Relaxed structures: K3MoCl6

In K3MoCl6, every Cl atom was replaced by F or Br. Each began in the structure of K3MoCl6, and the atoms and the lattice relaxed within its symmetry.

K3MoCl6 (Fm-3m), spin-polarized, unstable to distortion according to a learned potential, relaxed in PBEsol (GPAW):
{"group": "Fm-3m", "cell": {"a": 10.581}, "sites": [["Cl", "24e", 0, 0, 0.2279], ["K", "4b", 0, 0, 0.5], ["K", "8c", 0.25, 0.25, 0.25], ["Mo", "4a", 0, 0, 0]]}

K3MoBr6 (Fm-3m), spin-polarized, unstable to distortion according to a learned potential, relaxed in PBEsol (GPAW):
{"group": "Fm-3m", "cell": {"a": 11.167}, "sites": [["Br", "24e", 0, 0, 0.2293], ["K", "4b", 0, 0, 0.5], ["K", "8c", 0.25, 0.25, 0.25], ["Mo", "4a", 0, 0, 0]]}

K3MoBr6 (Fm-3m), held on the lattice of K3MoCl6, spin-polarized, relaxed in PBEsol (GPAW):
{"group": "Fm-3m", "cell": {"a": 10.581}, "sites": [["Br", "24e", 0, 0, 0.2359], ["K", "4b", 0, 0, 0.5], ["K", "8c", 0.25, 0.25, 0.25], ["Mo", "4a", 0, 0, 0]]}
